Relaxed structures: La4Ti3O12

In La4Ti3O12, one Ti atom in 6 (site 1 of 2) was replaced by Pd, Te or Au. All runs used one cell of 38 atoms, in which the atoms and the lattice relaxed.

Pd substituting for Ti (site 1 of 2) in La4Ti3O12 (R-3), 1 in 6, relaxed in HSE06:
{"group": "R-3", "cell": {"a": 5.557, "c": 52.221}, "sites": [["La", "6c", 0, 0, 0.0668], ["La", "6c", 0, 0, 0.1437], ["La", "6c", 0, 0, 0.3556], ["La", "6c", 0, 0, 0.433], ["O", "18f", 0.0018, 0.5613, 0.1461], ["O", "18f", 0.0033, 0.5699, 0.0611], ["O", "18f", 0.0038, 0.436, 0.3539], ["O", "18f", 0.0044, 0.5709, 0.561], ["Pd", "3a", 0, 0, 0], ["Ti", "3b", 0, 0, 0.5], ["Ti", "6c", 0, 0, 0.2122], ["Ti", "6c", 0, 0, 0.2875]]}

Pd substituting for Ti (site 1 of 2) in La4Ti3O12 (R-3), 1 in 6, relaxed in PBEsol:
{"group": "R-3", "cell": {"a": 5.543, "c": 51.785}, "sites": [["La", "6c", 0, 0, 0.0667], ["La", "6c", 0, 0, 0.1437], ["La", "6c", 0, 0, 0.3557], ["La", "6c", 0, 0, 0.4331], ["O", "18f", 0.0005, 0.5606, 0.1459], ["O", "18f", 0.0063, 0.5707, 0.0614], ["O", "18f", 0.0065, 0.4373, 0.354], ["O", "18f", 0.0077, 0.5723, 0.5613], ["Pd", "3a", 0, 0, 0], ["Ti", "3b", 0, 0, 0.5], ["Ti", "6c", 0, 0, 0.2124], ["Ti", "6c", 0, 0, 0.2874]]}

Pd substituting for Ti (site 1 of 2) in La4Ti3O12 (R-3), 1 in 6, relaxed in r2SCAN:
{"group": "R-3", "cell": {"a": 5.576, "c": 52.323}, "sites": [["La", "6c", 0, 0, 0.0667], ["La", "6c", 0, 0, 0.1438], ["La", "6c", 0, 0, 0.3556], ["La", "6c", 0, 0, 0.4332], ["O", "18f", 0.0014, 0.5601, 0.146], ["O", "18f", 0.0044, 0.5691, 0.0613], ["O", "18f", 0.0054, 0.4375, 0.354], ["O", "18f", 0.0055, 0.5702, 0.5611], ["Pd", "3a", 0, 0, 0], ["Ti", "3b", 0, 0, 0.5], ["Ti", "6c", 0, 0, 0.2123], ["Ti", "6c", 0, 0, 0.2873]]}

Pd substituting for Ti (site 1 of 2) in La4Ti3O12 (R-3), 1 in 6, relaxed in r2SCAN+D3(BJ)-ATM:
{"group": "R-3", "cell": {"a": 5.564, "c": 52.156}, "sites": [["La", "6c", 0, 0, 0.0667], ["La", "6c", 0, 0, 0.1438], ["La", "6c", 0, 0, 0.3556], ["La", "6c", 0, 0, 0.4332], ["O", "18f", 0.0012, 0.442, 0.146], ["O", "18f", 0.005, 0.4365, 0.0614], ["O", "18f", 0.0055, 0.5672, 0.354], ["O", "18f", 0.0061, 0.4365, 0.5612], ["Pd", "3a", 0, 0, 0], ["Ti", "3b", 0, 0, 0.5], ["Ti", "6c", 0, 0, 0.2123], ["Ti", "6c", 0, 0, 0.2873]]}

Te substituting for Ti (site 1 of 2) in La4Ti3O12 (R-3), 1 in 6, relaxed in HSE06:
{"group": "R-3", "cell": {"a": 5.607, "c": 52.895}, "sites": [["La", "6c", 0, 0, 0.0694], ["La", "6c", 0, 0, 0.1443], ["La", "6c", 0, 0, 0.3595], ["La", "6c", 0, 0, 0.434], ["O", "18f", 0.0023, 0.5642, 0.1465], ["O", "18f", 0.0028, 0.5727, 0.5598], ["O", "18f", 0.0042, 0.5782, 0.0627], ["O", "18f", 0.017, 0.4328, 0.356], ["Te", "3a", 0, 0, 0], ["Ti", "3b", 0, 0, 0.5], ["Ti", "6c", 0, 0, 0.2114], ["Ti", "6c", 0, 0, 0.2862]]}

Te substituting for Ti (site 1 of 2) in La4Ti3O12 (R-3), 1 in 6, relaxed in PBEsol:
{"group": "R-3", "cell": {"a": 5.595, "c": 52.427}, "sites": [["La", "6c", 0, 0, 0.0693], ["La", "6c", 0, 0, 0.1443], ["La", "6c", 0, 0, 0.3594], ["La", "6c", 0, 0, 0.4341], ["O", "18f", 0.0011, 0.5635, 0.1464], ["O", "18f", 0.0061, 0.5742, 0.56], ["O", "18f", 0.0075, 0.5792, 0.063], ["O", "18f", 0.019, 0.4335, 0.356], ["Te", "3a", 0, 0, 0], ["Ti", "3b", 0, 0, 0.5], ["Ti", "6c", 0, 0, 0.2116], ["Ti", "6c", 0, 0, 0.2857]]}

Te substituting for Ti (site 1 of 2) in La4Ti3O12 (R-3), 1 in 6, relaxed in r2SCAN:
{"group": "R-3", "cell": {"a": 5.627, "c": 52.904}, "sites": [["La", "6c", 0, 0, 0.0692], ["La", "6c", 0, 0, 0.1443], ["La", "6c", 0, 0, 0.359], ["La", "6c", 0, 0, 0.434], ["O", "18f", 0.0019, 0.4389, 0.1464], ["O", "18f", 0.0039, 0.4318, 0.56], ["O", "18f", 0.0055, 0.4278, 0.0627], ["O", "18f", 0.0183, 0.5838, 0.3558], ["Te", "3a", 0, 0, 0], ["Ti", "3b", 0, 0, 0.5], ["Ti", "6c", 0, 0, 0.2115], ["Ti", "6c", 0, 0, 0.286]]}

Te substituting for Ti (site 1 of 2) in La4Ti3O12 (R-3), 1 in 6, relaxed in r2SCAN+D3(BJ)-ATM:
{"group": "R-3", "cell": {"a": 5.616, "c": 52.712}, "sites": [["La", "6c", 0, 0, 0.0691], ["La", "6c", 0, 0, 0.1443], ["La", "6c", 0, 0, 0.3589], ["La", "6c", 0, 0, 0.434], ["O", "18f", 0.0016, 0.5622, 0.1464], ["O", "18f", 0.0045, 0.5716, 0.5601], ["O", "18f", 0.0063, 0.5775, 0.0628], ["O", "18f", 0.0187, 0.4354, 0.3558], ["Te", "3a", 0, 0, 0], ["Ti", "3b", 0, 0, 0.5], ["Ti", "6c", 0, 0, 0.2116], ["Ti", "6c", 0, 0, 0.2859]]}

Au substituting for Ti (site 1 of 2) in La4Ti3O12 (R-3), 1 in 6, spin-polarized, relaxed in HSE06:
{"group": "P-1", "cell": {"a": 5.56, "b": 5.593, "c": 17.803, "alpha": 90.12, "beta": 98.93, "gamma": 119.66}, "sites": [["Au", "1b", 0, 0, 0.5], ["La", "2i", 0.1312, 0.5681, 0.1994], ["La", "2i", 0.1371, 0.0676, 0.7041], ["La", "2i", 0.2852, 0.6265, 0.4276], ["La", "2i", 0.2871, 0.1439, 0.932], ["O", "2i", 0.115, 0.9903, 0.1807], ["O", "2i", 0.1293, 0.4945, 0.6846], ["O", "2i", 0.1394, 0.8219, 0.5768], ["O", "2i", 0.145, 0.2905, 0.06], ["O", "2i", 0.268, 0.8487, 0.0619], ["O", "2i", 0.2832, 0.047, 0.4362], ["O", "2i", 0.2897, 0.5841, 0.9384], ["O", "2i", 0.3012, 0.4282, 0.5554], ["O", "2i", 0.3036, 0.3656, 0.3157], ["O", "2i", 0.307, 0.8699, 0.8184], ["O", "2i", 0.4316, 0.9234, 0.3123], ["O", "2i", 0.4504, 0.4373, 0.8188], ["Ti", "1c", 0, 0.5, 0], ["Ti", "2i", 0.4227, 0.212, 0.1354], ["Ti", "2i", 0.4307, 0.7216, 0.6397]]}

Au substituting for Ti (site 1 of 2) in La4Ti3O12 (R-3), 1 in 6, spin-polarized, relaxed in PBEsol:
{"group": "P-1", "cell": {"a": 5.54, "b": 5.582, "c": 17.675, "alpha": 90.05, "beta": 98.97, "gamma": 119.69}, "sites": [["Au", "1b", 0, 0, 0.5], ["La", "2i", 0.1307, 0.5671, 0.1987], ["La", "2i", 0.1364, 0.0685, 0.7041], ["La", "2i", 0.2843, 0.6251, 0.4267], ["La", "2i", 0.2874, 0.1446, 0.932], ["O", "2i", 0.1118, 0.9885, 0.1815], ["O", "2i", 0.1264, 0.4942, 0.6856], ["O", "2i", 0.1414, 0.822, 0.578], ["O", "2i", 0.1452, 0.2896, 0.0604], ["O", "2i", 0.2678, 0.849, 0.0626], ["O", "2i", 0.2799, 0.0447, 0.4337], ["O", "2i", 0.2926, 0.5861, 0.9384], ["O", "2i", 0.3032, 0.3688, 0.3141], ["O", "2i", 0.3043, 0.4324, 0.5552], ["O", "2i", 0.3049, 0.872, 0.8178], ["O", "2i", 0.428, 0.9201, 0.3111], ["O", "2i", 0.4475, 0.4344, 0.8183], ["Ti", "1c", 0, 0.5, 0], ["Ti", "2i", 0.4229, 0.2117, 0.1359], ["Ti", "2i", 0.4319, 0.7227, 0.6404]]}

Au substituting for Ti (site 1 of 2) in La4Ti3O12 (R-3), 1 in 6, spin-polarized, relaxed in r2SCAN:
{"group": "P-1", "cell": {"a": 5.576, "b": 5.614, "c": 17.827, "alpha": 90.11, "beta": 98.91, "gamma": 119.68}, "sites": [["Au", "1b", 0, 0, 0.5], ["La", "2i", 0.1307, 0.5677, 0.199], ["La", "2i", 0.137, 0.0677, 0.7037], ["La", "2i", 0.2849, 0.6278, 0.4281], ["La", "2i", 0.2876, 0.1441, 0.9322], ["O", "2i", 0.114, 0.991, 0.1813], ["O", "2i", 0.1279, 0.4947, 0.6851], ["O", "2i", 0.1423, 0.8195, 0.5761], ["O", "2i", 0.1457, 0.2918, 0.0605], ["O", "2i", 0.2665, 0.8492, 0.0621], ["O", "2i", 0.2822, 0.0486, 0.4349], ["O", "2i", 0.2913, 0.5857, 0.9385], ["O", "2i", 0.3026, 0.4278, 0.556], ["O", "2i", 0.3036, 0.3681, 0.315], ["O", "2i", 0.3076, 0.8716, 0.8181], ["O", "2i", 0.4303, 0.9232, 0.312], ["O", "2i", 0.4479, 0.436, 0.8184], ["Ti", "1c", 0, 0.5, 0], ["Ti", "2i", 0.4227, 0.2122, 0.1358], ["Ti", "2i", 0.4316, 0.7209, 0.6402]]}

Au substituting for Ti (site 1 of 2) in La4Ti3O12 (R-3), 1 in 6, spin-polarized, relaxed in r2SCAN+D3(BJ)-ATM:
{"group": "P-1", "cell": {"a": 5.563, "b": 5.602, "c": 17.769, "alpha": 90.11, "beta": 98.89, "gamma": 119.68}, "sites": [["Au", "1b", 0, 0, 0.5], ["La", "2i", 0.1302, 0.5673, 0.1991], ["La", "2i", 0.1376, 0.068, 0.7037], ["La", "2i", 0.2856, 0.6289, 0.4283], ["La", "2i", 0.2877, 0.1441, 0.9322], ["O", "2i", 0.1133, 0.9913, 0.1815], ["O", "2i", 0.1274, 0.495, 0.6854], ["O", "2i", 0.1421, 0.8191, 0.5762], ["O", "2i", 0.1465, 0.2922, 0.0606], ["O", "2i", 0.2658, 0.8493, 0.0622], ["O", "2i", 0.2861, 0.0519, 0.4357], ["O", "2i", 0.2916, 0.5867, 0.9384], ["O", "2i", 0.3007, 0.4259, 0.5562], ["O", "2i", 0.3037, 0.3689, 0.3149], ["O", "2i", 0.3082, 0.8729, 0.8179], ["O", "2i", 0.4288, 0.9228, 0.312], ["O", "2i", 0.4472, 0.4356, 0.8182], ["Ti", "1c", 0, 0.5, 0], ["Ti", "2i", 0.4225, 0.212, 0.1359], ["Ti", "2i", 0.4315, 0.7206, 0.6403]]}
